Crystal record: LaYCo2CSi2 (Cm)

LaYCo2CSi2 was built from Y2Fe2CSi2 (C2/m) by replacing 50% of the Y by La in an ordered pattern, then replacing Fe by Co.

Method
The geometry is from r2SCAN (our DFT code, 500 eV cutoff) under symmetry constraints. Values from the hybrid HSE06 (our DFT code) and PBEsol (our DFT code) follow a separate relaxation.

Computing times, on virtual CPUs of a shared AMD EPYC server
Method | k-points | One run
r2SCAN (our DFT code) | 10×10×7 | 2.7 min on 1 CPU
r2SCAN (VASP) | 10×10×7 | not given
PBEsol (our DFT code) | 10×10×7 | 1.7 min on 1 CPU
r2SCAN (our DFT code, second run) | 10×10×7 | 1.7 min on 1 CPU
HSE12 (our DFT code) | 8×8×6 | 2.5 min on 6 CPUs
HSE06 (our DFT code) | 8×8×6 | 2 min on 6 CPUs
One run is the wall time to compute the 7-atom cell from scratch, at fixed geometry with those k-points, plus any analysis of its bands, orbitals and charges, which differs between methods.

The properties listed below are for a state with no moment on Co. The formation energy's elemental references include diamond-cubic C. HSE06 tends to make a metal's bands too wide and its moments too large, so a GGA is often nearer to measurement. The density of states is a broadened average over interpolated bands, and can be 20% or more from the value at the Fermi level itself.

Structure
The crystal is monoclinic (Cm). Its primitive cell in JSON:
{"lattice_angstrom": [[-1.9738, -3.4354, 4.1524], [1.9738, -3.4354, 4.1524], [0.0, 6.9733, 0.0226]], "species": ["C", "Si", "Si", "Co", "Co", "La", "Y"], "fractional": [[0.0052, 0.0052, 0.0153], [0.1705, 0.1705, 0.7245], [0.8275, 0.8275, 0.2683], [0.1928, 0.1928, 0.0791], [0.8095, 0.8095, 0.9241], [0.4347, 0.4347, 0.6928], [0.5598, 0.5598, 0.2961]]}

Properties
Formation energy (eV/atom): r2SCAN gives −0.616, HSE06 gives −0.463, PBEsol gives −0.681
Volume per atom (Å³): r2SCAN gives 16.37, HSE06 gives 16.06, PBEsol gives 15.81
Density of states at E_F (states/eV per atom): r2SCAN gives 0.61, HSE06 gives 0.42, PBEsol gives 0.67

It has no band gap in r2SCAN. It has none in HSE12 or HSE06 either.

Stability
At 0 K, the machine-learned potential PET-OMat-S finds no imaginary vibration at the zone centre.